Trigonal YZr3Al8 from first principles

The starting structure is a calculated one from the Alexandria database (agm006017263).

How was it computed?
The geometry is from r2SCAN (500 eV cutoff) under symmetry constraints. Values from the hybrid HSE06 follow a separate relaxation.

Computing times, on virtual CPUs of a shared Intel Xeon server
Method | k-points | One run
r2SCAN | 8×8×4 | 1.9 min on 1 CPU
r2SCAN+D3(BJ) | 8×8×4 | 97 s on 1 CPU
HSE06 | 8×8×4 | 2.4 min on 6 CPUs
HSE12s+SOC | 8×8×4 | 6.8 min on 16 CPUs
One run is the wall time to compute the 12-atom cell from scratch, at fixed geometry with those k-points, plus any analysis of its bands, orbitals and charges, which differs between methods.

The resistivity is only the part that phonons cause in a perfect, ordered crystal, by the Boltzmann equation with harmonic phonons and no thermal expansion. In tests, half of 74 compounds measured 1.1 to 2 times r2SCAN's value, or 1.2 to 2.1 times PBEsol's, in part from their defects. A quarter measured more, carbides often several times as much, and a few about a third less than was computed. The mean over directions is the inverse of the mean conductivity, and is near a polycrystal's value. HSE06 tends to make a metal's bands too wide and its moments too large, so a GGA is often nearer to measurement.

Where are the atoms?
The crystal is trigonal (P3m1). Its primitive cell in fractional coordinates:
a, b, c = 5.325, 5.325, 8.894 Å; α, β, γ = 90°, 90°, 120°
Al 0.6667 0.3333 0.4362
Al 0.6667 0.3333 0.9334
Al 0.4963 0.5037 0.1911
Al 0.4963 0.9926 0.1911
Al 0.0074 0.5037 0.1911
Al 0.8368 0.1632 0.6803
Al 0.8368 0.6735 0.6803
Al 0.3265 0.1632 0.6803
Y 0 0 0.0001
Zr 0 0 0.3712
Zr 0.3333 0.6667 0.5006
Zr 0.3333 0.6667 0.8612

What is known of its stability?
At 0 K, r2SCAN finds no imaginary vibration in a supercell of 96 atoms.

What does the calculation predict?
Property | r2SCAN | HSE06
Formation energy (eV/atom) | −0.587 | −0.585
Volume per atom (Å³) | 18.20 | 18.18
Resistivity from phonons at 300 K (mean over directions), in μΩ cm | 32.2 | n/a

It has no band gap in r2SCAN, and the states at the Fermi level are mainly Zr d. It has none in HSE06 or HSE12s+SOC either.